Relaxed structures: NaNCO

In NaNCO, every C atom was replaced by Si or Ge. Each began in the structure of NaNCO, and the atoms and the lattice relaxed within its symmetry.

NaNCO (R3m), relaxed in LDA (SIESTA):
{"group": "R3m", "cell": {"a": 3.458, "c": 14.957}, "sites": [["C", "3a", 0, 0, 0.9984], ["N", "3a", 0, 0, 0.0791], ["Na", "3a", 0, 0, 0.4966], ["O", "3a", 0, 0, 0.916]]}

NaNSiO (R3m), unstable to distortion according to a learned potential, relaxed in PBEsol (Quantum ESPRESSO):
{"group": "R3m", "cell": {"a": 3.572, "c": 17.418}, "sites": [["N", "3a", 0, 0, 0.0889], ["Na", "3a", 0, 0, 0.4938], ["O", "3a", 0, 0, 0.909], ["Si", "3a", 0, 0, 0.9982]]}

NaNSiO (R3m), unstable to distortion according to a learned potential, relaxed in PBE (VASP):
{"group": "R3m", "cell": {"a": 3.7, "c": 17.488}, "sites": [["N", "3a", 0, 0, 0.9105], ["Na", "3a", 0, 0, 0.5078], ["O", "3a", 0, 0, 0.0905], ["Si", "3a", 0, 0, 0.0011]]}

NaNSiO (R3m), unstable to distortion according to a learned potential, relaxed in LDA (SIESTA):
{"group": "R3m", "cell": {"a": 3.446, "c": 17.242}, "sites": [["N", "3a", 0, 0, 0.089], ["Na", "3a", 0, 0, 0.4961], ["O", "3a", 0, 0, 0.9073], ["Si", "3a", 0, 0, 0.9976]]}

NaNGeO (R3m), unstable to distortion according to a learned potential, relaxed in PBEsol (Quantum ESPRESSO):
{"group": "R3m", "cell": {"a": 3.7, "c": 17.558}, "sites": [["Ge", "3a", 0, 0, 0.9987], ["N", "3a", 0, 0, 0.093], ["Na", "3a", 0, 0, 0.4946], ["O", "3a", 0, 0, 0.9037]]}

NaNGeO (R3m), unstable to distortion according to a learned potential, relaxed in PBE (VASP):
{"group": "R3m", "cell": {"a": 3.81, "c": 17.695}, "sites": [["Ge", "3a", 0, 0, 0.0008], ["N", "3a", 0, 0, 0.9069], ["Na", "3a", 0, 0, 0.5066], ["O", "3a", 0, 0, 0.0957]]}

NaNGeO (R3m), unstable to distortion according to a learned potential, relaxed in LDA (SIESTA):
{"group": "R3m", "cell": {"a": 3.604, "c": 17.268}, "sites": [["Ge", "3a", 0, 0, 0.0017], ["N", "3a", 0, 0, 0.9056], ["Na", "3a", 0, 0, 0.5034], ["O", "3a", 0, 0, 0.0992]]}
